Relaxed structures: NbAsP

In NbAsP, every Nb atom was replaced by Mo or Ta. Each began in the structure of NbAsP, and the atoms and the lattice relaxed within its symmetry.

NbAsP (P2/c), relaxed in r2SCAN (VASP):
{"group": "P2/c", "cell": {"a": 7.693, "b": 6.72, "c": 9.117, "beta": 119.32}, "sites": [["As", "4g", 0.1054, 0.3733, 0.6549], ["As", "4g", 0.4714, 0.3727, 0.109], ["Nb", "4g", 0.1971, 0.3671, 0.4077], ["Nb", "4g", 0.1998, 0.1168, 0.9095], ["P", "4g", 0.0993, 0.1238, 0.1546], ["P", "4g", 0.4734, 0.1235, 0.6174]]}

NbAsP (P2/c), relaxed in PBEsol (GPAW):
{"group": "P2/c", "cell": {"a": 7.632, "b": 6.613, "c": 9.077, "beta": 119.22}, "sites": [["As", "4g", 0.1087, 0.3732, 0.6551], ["As", "4g", 0.4717, 0.3723, 0.1081], ["Nb", "4g", 0.1962, 0.3669, 0.4071], ["Nb", "4g", 0.1988, 0.1166, 0.909], ["P", "4g", 0.1022, 0.1238, 0.1541], ["P", "4g", 0.4741, 0.1232, 0.6157]]}

MoAsP (P2/c), relaxed in PBEsol (GPAW):
{"group": "P2/c", "cell": {"a": 7.528, "b": 6.478, "c": 8.731, "beta": 119.07}, "sites": [["As", "4g", 0.1087, 0.3734, 0.6541], ["As", "4g", 0.4654, 0.3704, 0.1015], ["Mo", "4g", 0.2021, 0.3597, 0.4049], ["Mo", "4g", 0.2033, 0.1096, 0.906], ["P", "4g", 0.0985, 0.1231, 0.1479], ["P", "4g", 0.4732, 0.1202, 0.6103]]}

TaAsP (P2/c), relaxed in r2SCAN (VASP):
{"group": "P2/c", "cell": {"a": 7.663, "b": 6.726, "c": 9.115, "beta": 119.62}, "sites": [["As", "4g", 0.1062, 0.3733, 0.6553], ["As", "4g", 0.4722, 0.3727, 0.1099], ["P", "4g", 0.1002, 0.1236, 0.1548], ["P", "4g", 0.4743, 0.1231, 0.6177], ["Ta", "4g", 0.1969, 0.3666, 0.4079], ["Ta", "4g", 0.1996, 0.1165, 0.9099]]}

TaAsP (P2/c), relaxed in PBEsol (GPAW):
{"group": "P2/c", "cell": {"a": 7.617, "b": 6.634, "c": 9.088, "beta": 119.48}, "sites": [["As", "4g", 0.1091, 0.3733, 0.6555], ["As", "4g", 0.4725, 0.3725, 0.1092], ["P", "4g", 0.1029, 0.1236, 0.1544], ["P", "4g", 0.4751, 0.1231, 0.6165], ["Ta", "4g", 0.196, 0.3665, 0.4074], ["Ta", "4g", 0.1987, 0.1163, 0.9094]]}

MoAsP (P2/c), held on the lattice of NbAsP, relaxed in r2SCAN (VASP):
{"group": "P2/c", "cell": {"a": 7.693, "b": 6.72, "c": 9.119, "beta": 119.35}, "sites": [["As", "4g", 0.1022, 0.3732, 0.6556], ["As", "4g", 0.4645, 0.3705, 0.101], ["Mo", "4g", 0.202, 0.3566, 0.4048], ["Mo", "4g", 0.2039, 0.1069, 0.9055], ["P", "4g", 0.0943, 0.1227, 0.1524], ["P", "4g", 0.4706, 0.12, 0.6087]]}

MoAsP (P2/c), held on the lattice of NbAsP, relaxed in PBEsol (GPAW):
{"group": "P2/c", "cell": {"a": 7.625, "b": 6.613, "c": 9.084, "beta": 119.22}, "sites": [["As", "4g", 0.1048, 0.3734, 0.6544], ["As", "4g", 0.464, 0.3705, 0.1006], ["Mo", "4g", 0.2013, 0.3575, 0.4039], ["Mo", "4g", 0.2028, 0.1078, 0.9046], ["P", "4g", 0.097, 0.1231, 0.1507], ["P", "4g", 0.4706, 0.1202, 0.6079]]}
